Rh2HgGa (P42/mmc)

Rh2HgGa was built from Ir2ZnGa (Fm-3m) by replacing Zn by Hg, then rearranging the Hg and Ga atoms into a pattern of space group P42/mmc, then replacing Ir by Rh.

r2SCAN: meta-GGA DFT (VASP), gave the structure
SevenNet-0: machine-learned potential, relaxed for itself

Computing times, on virtual CPUs of a shared Intel Xeon server
Method | k-points | One run
r2SCAN (VASP) | 5×5×5 | not given
r2SCAN (GPAW) | 5×5×5 | 13 min on 8 CPUs
v2-sregTM (VASP) | 5×5×5 | not given
SevenNet-0 | n/a | under 1 s on 1 CPU
One run is the wall time to compute the 16-atom cell from scratch, at fixed geometry with those k-points, plus any analysis of its bands, orbitals and charges, which differs between methods.

The density of states is a broadened average over interpolated bands, and can be 20% or more from the value at the Fermi level itself.

data_Rh2HgGa
_symmetry_space_group_name_H-M 'P42/mmc'
_symmetry_Int_Tables_number 131
_cell_length_a 6.325
_cell_length_b 6.325
_cell_length_c 6.134
_cell_angle_alpha 90
_cell_angle_beta 90
_cell_angle_gamma 90
loop_
_atom_site_label
_atom_site_fract_x
_atom_site_fract_y
_atom_site_fract_z
Hg1 0 0.5 0
Hg2 0 0 0
Ga1 0.5 0.5 0
Ga2 0.5 0 0
Rh1 0.2678 0.2678 0.25

Formation energy (eV/atom): r2SCAN gives −0.267, SevenNet-0 gives −0.244
Volume per atom (Å³): r2SCAN gives 15.34, SevenNet-0 gives 16.05
Bulk modulus (GPa): SevenNet-0 gives 155
Density of states within 0.4 eV of E_F (states/eV per atom): r2SCAN gives 0.45

It has no band gap in r2SCAN, and the states at the Fermi level are mainly Rh d. In GPAW, r2SCAN gives a formation energy of −0.309 eV/atom.

At 0 K, SevenNet-0 finds no imaginary vibration at the zone centre.